Relaxed structures: TiReS2Te2

Superlattices of TiReS2Te2 and TiReS2Se2 were built with (0001) interfaces. Each has n planes of Te and then n of Se, and n was varied. Each stands free: its atoms and lattice relaxed, so the two kinds of layer share one in-plane lattice. The two pure crystals are given unstrained, in the same structure.

TiReS2Te2 (P3m1), relaxed in rev-vdW-DF2 (VASP):
{"group": "P3m1", "cell": {"a": 3.463, "c": 12.728}, "sites": [["Re", "1c", "2/3", "1/3", 0.2423], ["S", "1a", 0, 0, 0.1361], ["S", "1c", "2/3", "1/3", 0.6228], ["Te", "1a", 0, 0, 0.3864], ["Te", "1c", "2/3", "1/3", 0.8827], ["Ti", "1a", 0, 0, 0.7297]]}

TiReS2TeSe (P3m1), 2 + 2 superlattice, unstable to distortion according to a learned potential, relaxed in rev-vdW-DF2 (VASP):
{"group": "P3m1", "cell": {"a": 3.385, "c": 24.977}, "sites": [["Re", "1c", "2/3", "1/3", 0.1309], ["Re", "1c", "2/3", "1/3", 0.6133], ["S", "1a", 0, 0, 0.0745], ["S", "1a", 0, 0, 0.5577], ["S", "1c", "2/3", "1/3", 0.311], ["S", "1c", "2/3", "1/3", 0.8101], ["Se", "1a", 0, 0, 0.1957], ["Se", "1c", "2/3", "1/3", 0.4361], ["Te", "1a", 0, 0, 0.6903], ["Te", "1c", "2/3", "1/3", 0.9453], ["Ti", "1a", 0, 0, 0.3691], ["Ti", "1a", 0, 0, 0.8659]]}

TiReS2Se2 (P3m1), spin-polarized, unstable to distortion according to a learned potential, relaxed in rev-vdW-DF2 (VASP):
{"group": "P3m1", "cell": {"a": 3.35, "c": 12.09}, "sites": [["Re", "1c", "2/3", "1/3", 0.2474], ["S", "1a", 0, 0, 0.1292], ["S", "1c", "2/3", "1/3", 0.6201], ["Se", "1a", 0, 0, 0.3827], ["Se", "1c", "2/3", "1/3", 0.8799], ["Ti", "1a", 0, 0, 0.7407]]}
